Relaxed structures: Al4PAs3

In Al4PAs3, a fraction x of the As atoms was replaced by Sb. Every composition used one cell of 8 atoms with 3 of these sites, and the atoms and the lattice relaxed.

Al4PAs3 (Cm), relaxed in r2SCAN+D3(BJ) (GPAW):
{"group": "Cm", "cell": {"a": 13.149, "b": 3.967, "c": 6.866, "beta": 100.05}, "sites": [["Al", "2a", 0.2487, 0.5, 0.2499], ["Al", "2a", 0.2548, 0, 0.7512], ["Al", "2a", 0.4975, 0.5, 0.9924], ["Al", "2a", 0.4989, 0, 0.5065], ["As", "2a", 0.1865, 0, 0.0596], ["As", "2a", 0.1881, 0.5, 0.5653], ["As", "2a", 0.4375, 0.5, 0.3121], ["P", "2a", 0.438, 0, 0.8131]]}

Al4PAs3 (Cm), relaxed in PBE+D3 (CP2K):
{"group": "Cm", "cell": {"a": 13.225, "b": 3.991, "c": 6.905, "beta": 100.06}, "sites": [["Al", "2a", 0.2485, 0.5, 0.2499], ["Al", "2a", 0.2554, 0, 0.7513], ["Al", "2a", 0.4973, 0.5, 0.9915], ["Al", "2a", 0.4987, 0, 0.5072], ["As", "2a", 0.1863, 0, 0.0591], ["As", "2a", 0.1882, 0.5, 0.5657], ["As", "2a", 0.4374, 0.5, 0.3121], ["P", "2a", 0.4381, 0, 0.8132]]}

Al4PSbAs2 (Cm), relaxed in r2SCAN+D3(BJ) (GPAW):
{"group": "Cm", "cell": {"a": 13.432, "b": 4.051, "c": 7.015, "beta": 100.04}, "sites": [["Al", "2a", 0.0014, 0.5, 0.5062], ["Al", "2a", 0.255, 0.5, 0.2686], ["Al", "2a", 0.2569, 0, 0.7372], ["Al", "2a", 0.487, 0.5, 0.9884], ["As", "2a", 0.1881, 0.5, 0.5673], ["As", "2a", 0.4401, 0.5, 0.3175], ["P", "2a", 0.436, 0, 0.8061], ["Sb", "2a", 0.1854, 0, 0.0588]]}

Al4PSbAs2 (Cm), relaxed in PBE+D3 (CP2K):
{"group": "Cm", "cell": {"a": 13.513, "b": 4.077, "c": 7.056, "beta": 100.04}, "sites": [["Al", "2a", 0.0012, 0.5, 0.5069], ["Al", "2a", 0.2548, 0.5, 0.269], ["Al", "2a", 0.2576, 0, 0.7369], ["Al", "2a", 0.4866, 0.5, 0.9874], ["As", "2a", 0.1882, 0.5, 0.5679], ["As", "2a", 0.4401, 0.5, 0.3175], ["P", "2a", 0.4361, 0, 0.806], ["Sb", "2a", 0.1854, 0, 0.0584]]}

Al4PSb3 (Cm), relaxed in PBE (VASP):
{"group": "Cm", "cell": {"a": 14.165, "b": 4.278, "c": 7.405, "beta": 100.08}, "sites": [["Al", "2a", 0.0041, 0.5, 0.4769], ["Al", "2a", 0.0077, 0, 0.0246], ["Al", "2a", 0.2333, 0.5, 0.2469], ["Al", "2a", 0.2549, 0, 0.7508], ["P", "2a", 0.0611, 0.5, 0.1857], ["Sb", "2a", 0.0629, 0, 0.6879], ["Sb", "2a", 0.3106, 0, 0.4282], ["Sb", "2a", 0.3154, 0.5, 0.949]]}

Al4PSb3 (Cm), relaxed in PBE+D3 (CP2K):
{"group": "Cm", "cell": {"a": 14.079, "b": 4.255, "c": 7.357, "beta": 100.11}, "sites": [["Al", "2a", 0.004, 0.5, 0.4768], ["Al", "2a", 0.0079, 0, 0.0248], ["Al", "2a", 0.233, 0.5, 0.2469], ["Al", "2a", 0.2551, 0, 0.751], ["P", "2a", 0.0608, 0.5, 0.1852], ["Sb", "2a", 0.063, 0, 0.688], ["Sb", "2a", 0.3105, 0, 0.4278], ["Sb", "2a", 0.3156, 0.5, 0.9495]]}
